Relaxed structures: Au2Ag

Films of Au2Ag with (0001) faces were cut to different thicknesses. Each has the bulk's composition, and bare surfaces. Indices refer to the conventional cell of the ordered crystal (P-3m1). On the cubic axes of the simpler crystal in which Ag and Au aren't told apart, (0001) is of the type {111}. The in-plane lattice was held at the bulk's, and all atoms relaxed.

Au2Ag (P-3m1), relaxed in r2SCAN (VASP):
{"group": "P-3m1", "cell": {"a": 2.893, "c": 7.224}, "sites": [["Ag", "1a", 0, 0, 0], ["Au", "2d", "1/3", "2/3", 0.3288]]}

Au2Ag (P-3m1), relaxed in PBEsol (VASP):
{"group": "P-3m1", "cell": {"a": 2.864, "c": 7.112}, "sites": [["Ag", "1a", 0, 0, 0], ["Au", "2d", "1/3", "2/3", 0.3298]]}

Au2Ag (P-3m1), relaxed in PBEsol+D3(BJ) (GPAW):
{"group": "P-3m1", "cell": {"a": 2.847, "c": 7.031}, "sites": [["Ag", "1a", 0, 0, 0], ["Au", "2d", "1/3", "2/3", 0.3292]]}

The (0001) surface of Au2Ag (P-3m1), 7.0 Å film, relaxed in r2SCAN (VASP):
3
Lattice="2.8926 0 0 -1.4463 2.5051 0 0 0 17.6446" pbc="T T F"
Au 1.446 0.835 6.454
Ag 0 0 8.822
Au 0 1.67 11.19

The (0001) surface of Au2Ag (P-3m1), 7.0 Å film, relaxed in PBEsol (VASP):
3
Lattice="2.864 0 0 -1.432 2.4803 0 0 0 17.6446" pbc="T T F"
Au 1.432 0.827 6.485
Ag 0 0 8.822
Au 0 1.654 11.159

The (0001) surface of Au2Ag (P-3m1), 7.0 Å film, relaxed in PBEsol+D3(BJ) (GPAW):
3
Lattice="2.8466 0 0 -1.4233 2.4653 0 0 0 17.6446" pbc="T T F"
Au 1.423 0.822 6.485
Ag 0 0 8.822
Au 0 1.644 11.159

The (0001) surface of Au2Ag (P-3m1), 14.1 Å film, relaxed in r2SCAN (VASP):
6
Lattice="2.8926 0 0 -1.4463 2.5051 0 0 0 24.6779" pbc="T T F"
Au 1.446 0.835 6.368
Ag 0 0 8.74
Au 0 1.67 11.104
Au 1.446 0.835 13.574
Ag 0 0 15.938
Au 0 1.67 18.31

The (0001) surface of Au2Ag (P-3m1), 14.1 Å film, relaxed in PBEsol (VASP):
6
Lattice="2.864 0 0 -1.432 2.4803 0 0 0 24.6779" pbc="T T F"
Au 1.432 0.827 6.447
Ag 0 0 8.792
Au 0 1.654 11.127
Au 1.432 0.827 13.551
Ag 0 0 15.886
Au 0 1.654 18.231

The (0001) surface of Au2Ag (P-3m1), 14.1 Å film, relaxed in PBEsol+D3(BJ) (GPAW):
6
Lattice="2.8466 0 0 -1.4233 2.4653 0 0 0 24.6779" pbc="T T F"
Au 1.423 0.822 6.481
Ag 0 0 8.823
Au 0 1.644 11.135
Au 1.423 0.822 13.542
Ag 0 0 15.855
Au 0 1.644 18.197

The (0001) surface of Au2Ag (P-3m1), 21.1 Å film, relaxed in r2SCAN (VASP):
9
Lattice="2.8926 0 0 -1.4463 2.5051 0 0 0 31.7111" pbc="T T F"
Au 1.446 0.835 6.26
Ag 0 0 8.637
Au 0 1.67 11
Au 1.446 0.835 13.476
Ag 0 0 15.856
Au 0 1.67 18.235
Au 1.446 0.835 20.711
Ag 0 0 23.074
Au 0 1.67 25.451

The (0001) surface of Au2Ag (P-3m1), 21.1 Å film, relaxed in PBEsol (VASP):
9
Lattice="2.864 0 0 -1.432 2.4803 0 0 0 31.7111" pbc="T T F"
Au 1.432 0.827 6.403
Ag 0 0 8.749
Au 0 1.654 11.083
Au 1.432 0.827 13.508
Ag 0 0 15.856
Au 0 1.654 18.203
Au 1.432 0.827 20.628
Ag 0 0 22.962
Au 0 1.654 25.308

The (0001) surface of Au2Ag (P-3m1), 21.1 Å film, relaxed in PBEsol+D3(BJ) (GPAW):
9
Lattice="2.8466 0 0 -1.4233 2.4653 0 0 0 31.7111" pbc="T T F"
Au 1.423 0.822 6.477
Ag 0 0 8.818
Au 0 1.644 11.131
Au 1.423 0.822 13.538
Ag 0 0 15.856
Au 0 1.644 18.173
Au 1.423 0.822 20.58
Ag 0 0 22.893
Au 0 1.644 25.235
